Relaxed structures: Li2Al2SeS3

In Li2Al2SeS3, a fraction x of the Al atoms was replaced by In. Every composition used one cell of 8 atoms with 2 of these sites, and the atoms and the lattice relaxed.

Li2Al2SeS3 (C2), relaxed in mBEEF (VASP):
{"group": "C2", "cell": {"a": 11.745, "b": 5.576, "c": 5.628, "beta": 117.73}, "sites": [["Al", "4c", 0.1273, 0.6331, 0.883], ["Li", "4c", 0.1312, 0.1132, 0.3717], ["S", "2a", 0, 0.8531, 0], ["S", "4c", 0.2494, 0.3796, 0.2191], ["Se", "2b", 0, 0.3951, 0.5]]}

Li2AlInSeS3 (P1), relaxed in PBEsol (our DFT code):
8
Lattice="-2.8166 2.8354 5.3657 2.8343 -2.8861 5.4036 2.8127 2.8823 -5.3939" pbc="T T T"
S 1.475 1.509 -1.27
Li 0.046 5.64 -0.098
Al 2.773 2.887 -0.031
S 1.433 4.181 1.253
In 2.797 -0.038 2.699
Li 0.059 2.912 2.765
S 1.296 1.336 4.109
Se 1.431 -1.359 6.661
